Computed properties of Ca2Zn3Se4Te (Imm2)

Ca2Zn3Se4Te was derived from Mg2Zn3Se4Te (Imm2; itself made from Zn5Se4Te by substitution) by replacing Mg by Ca.

Method
r2SCAN: meta-GGA DFT (our DFT code), gave the structure
HSE06: hybrid DFT (VASP), at the r2SCAN geometry
PBEsol: plane-wave DFT (our DFT code), relaxed for itself

Computing times, on virtual CPUs of a shared AMD EPYC server
Method | k-points | One run
r2SCAN (our DFT code) | 6×6×6 | 3.7 min on 1 CPU
PBEsol (our DFT code) | 6×6×6 | 2.1 min on 1 CPU
TASK (VASP) | 6×6×6 | not given
r2SCAN+D4+SOC (our DFT code) | 6×6×6 | 5.9 min on 4 CPUs
HSE06 (VASP) | 3×3×3 | not given
HSEsol+SOC (our DFT code) | 3×3×3 | 9 min on 6 CPUs
One run is the wall time to compute the 10-atom cell from scratch, at fixed geometry with those k-points, plus any analysis of its bands, orbitals and charges, which differs between methods.

A machine-learned potential finds that this structure, once disturbed, distorts and gains at least 27 meV per atom. Spin-orbit coupling is left out of the properties listed below, though the crystal holds Te.

Structure
The crystal is orthorhombic (Imm2). Its primitive cell in extended XYZ format, in Å:
10
Lattice="0 -4.221 0 -4.2739 0 0 2.137 -2.1105 -15.7529" pbc="T T T"
Ca 0 -4.221 -6.387
Ca -2.137 -2.11 -2.727
Zn -2.137 -2.11 -10.062
Zn 0 -4.221 -12.702
Zn -2.137 -2.11 -15.322
Se -2.137 -4.221 -11.406
Se 0 -2.11 -14.026
Se 0 -2.11 -0.91
Se -2.137 -4.221 -4.575
Te 0 -2.11 -8.524

Stability
At 0 K, r2SCAN finds a vibration that is very soft or unstable.

Properties
Band gap (eV): r2SCAN gives 1.48, HSE06 gives 1.93, PBEsol gives 0.95
Formation energy (eV/atom): r2SCAN gives −1.183, PBEsol gives −0.969
Volume per atom (Å³): r2SCAN gives 28.42, PBEsol gives 27.76
Harmonic-mean electron mass (m_e): r2SCAN gives 0.204, PBEsol gives 0.168
Harmonic-mean hole mass (m_e): r2SCAN gives 1.02, PBEsol gives 0.98
Mean electronic permittivity: r2SCAN gives 5.43

In r2SCAN the gap is indirect; the valence edge is mainly Te p; the conduction edge is mainly Zn s, Ca s and Se s. TASK in the program VASP disagrees on the band gap, giving 2.57 eV.